Relaxed structures: TiIrZnGa

In TiIrZnGa, one Ga atom in 8 was replaced by Cd or Sn. All runs used one cell of 32 atoms, in which the atoms and the lattice relaxed.

TiIrZnGa (F-43m), relaxed in rMS-RPBEl (VASP):
{"group": "F-43m", "cell": {"a": 6.135}, "sites": [["Ga", "4b", 0, 0, 0.5], ["Ir", "4d", 0.25, 0.25, 0.75], ["Ti", "4a", 0, 0, 0], ["Zn", "4c", 0.25, 0.25, 0.25]]}

TiIrZnGa (F-43m), relaxed in r2SCAN+D3(BJ)-ATM (our DFT code):
{"group": "F-43m", "cell": {"a": 6.106}, "sites": [["Ga", "4b", 0, 0, 0.5], ["Ir", "4d", 0.25, 0.25, 0.75], ["Ti", "4a", 0, 0, 0], ["Zn", "4c", 0.25, 0.25, 0.25]]}

Cd substituting for Ga in TiIrZnGa (F-43m), 1 in 8, relaxed in r2SCAN (our DFT code):
{"group": "F-43m", "cell": {"a": 12.296}, "sites": [["Cd", "4d", 0.25, 0.25, 0.75], ["Ga", "4c", 0.25, 0.25, 0.25], ["Ga", "24f", 0, 0, 0.2489], ["Ir", "16e", 0.1204, 0.1204, 0.6204], ["Ir", "16e", 0.1253, 0.1253, 0.1253], ["Ti", "4a", 0, 0, 0], ["Ti", "4b", 0, 0, 0.5], ["Ti", "24g", 0.0014, 0.25, 0.25], ["Zn", "16e", 0.1237, 0.1237, 0.3763], ["Zn", "16e", 0.124, 0.124, 0.876]]}

Cd substituting for Ga in TiIrZnGa (F-43m), 1 in 8, relaxed in PBEsol (our DFT code):
{"group": "F-43m", "cell": {"a": 12.242}, "sites": [["Cd", "4d", 0.25, 0.25, 0.75], ["Ga", "4c", 0.25, 0.25, 0.25], ["Ga", "24f", 0, 0, 0.2488], ["Ir", "16e", 0.1203, 0.1203, 0.6203], ["Ir", "16e", 0.1253, 0.1253, 0.1253], ["Ti", "4a", 0, 0, 0], ["Ti", "4b", 0, 0, 0.5], ["Ti", "24g", 0.0013, 0.25, 0.25], ["Zn", "16e", 0.1237, 0.1237, 0.3763], ["Zn", "16e", 0.1241, 0.1241, 0.8759]]}

Cd substituting for Ga in TiIrZnGa (F-43m), 1 in 8, relaxed in rMS-RPBEl (VASP):
{"group": "F-43m", "cell": {"a": 12.316}, "sites": [["Cd", "4d", 0.25, 0.25, 0.75], ["Ga", "4c", 0.25, 0.25, 0.25], ["Ga", "24f", 0, 0, 0.2495], ["Ir", "16e", 0.1205, 0.1205, 0.6205], ["Ir", "16e", 0.1253, 0.1253, 0.1253], ["Ti", "4a", 0, 0, 0], ["Ti", "4b", 0, 0, 0.5], ["Ti", "24g", 0.0009, 0.25, 0.25], ["Zn", "16e", 0.1246, 0.1246, 0.8754], ["Zn", "16e", 0.1248, 0.1248, 0.3752]]}

Cd substituting for Ga in TiIrZnGa (F-43m), 1 in 8, relaxed in r2SCAN+D3(BJ)-ATM (our DFT code):
{"group": "F-43m", "cell": {"a": 12.262}, "sites": [["Cd", "4d", 0.25, 0.25, 0.75], ["Ga", "4c", 0.25, 0.25, 0.25], ["Ga", "24f", 0, 0, 0.2489], ["Ir", "16e", 0.1204, 0.1204, 0.6204], ["Ir", "16e", 0.1253, 0.1253, 0.1253], ["Ti", "4a", 0, 0, 0], ["Ti", "4b", 0, 0, 0.5], ["Ti", "24g", 0.0013, 0.25, 0.25], ["Zn", "16e", 0.1237, 0.1237, 0.3763], ["Zn", "16e", 0.124, 0.124, 0.876]]}

Sn substituting for Ga in TiIrZnGa (F-43m), 1 in 8, spin-polarized, relaxed in r2SCAN (our DFT code):
{"group": "F-43m", "cell": {"a": 12.316}, "sites": [["Ga", "4c", 0.25, 0.25, 0.25], ["Ga", "24f", 0, 0, 0.2502], ["Ir", "16e", 0.1221, 0.1221, 0.6221], ["Ir", "16e", 0.1258, 0.1258, 0.1258], ["Sn", "4d", 0.25, 0.25, 0.75], ["Ti", "4a", 0, 0, 0], ["Ti", "4b", 0, 0, 0.5], ["Ti", "24g", 0.0008, 0.25, 0.25], ["Zn", "16e", 0.12, 0.12, 0.88], ["Zn", "16e", 0.1247, 0.1247, 0.3753]]}

Sn substituting for Ga in TiIrZnGa (F-43m), 1 in 8, spin-polarized, relaxed in PBEsol (our DFT code):
{"group": "F-43m", "cell": {"a": 12.263}, "sites": [["Ga", "4c", 0.25, 0.25, 0.25], ["Ga", "24f", 0, 0, 0.2502], ["Ir", "16e", 0.122, 0.122, 0.622], ["Ir", "16e", 0.1257, 0.1257, 0.1257], ["Sn", "4d", 0.25, 0.25, 0.75], ["Ti", "4a", 0, 0, 0], ["Ti", "4b", 0, 0, 0.5], ["Ti", "24g", 0.0006, 0.25, 0.25], ["Zn", "16e", 0.12, 0.12, 0.88], ["Zn", "16e", 0.1247, 0.1247, 0.3753]]}

Sn substituting for Ga in TiIrZnGa (F-43m), 1 in 8, spin-polarized, relaxed in r2SCAN+D3(BJ)-ATM (our DFT code):
{"group": "F-43m", "cell": {"a": 12.281}, "sites": [["Ga", "4c", 0.25, 0.25, 0.25], ["Ga", "24f", 0, 0, 0.2502], ["Ir", "16e", 0.1221, 0.1221, 0.6221], ["Ir", "16e", 0.1258, 0.1258, 0.1258], ["Sn", "4d", 0.25, 0.25, 0.75], ["Ti", "4a", 0, 0, 0], ["Ti", "4b", 0, 0, 0.5], ["Ti", "24g", 0.0007, 0.25, 0.25], ["Zn", "16e", 0.12, 0.12, 0.88], ["Zn", "16e", 0.1247, 0.1247, 0.3753]]}
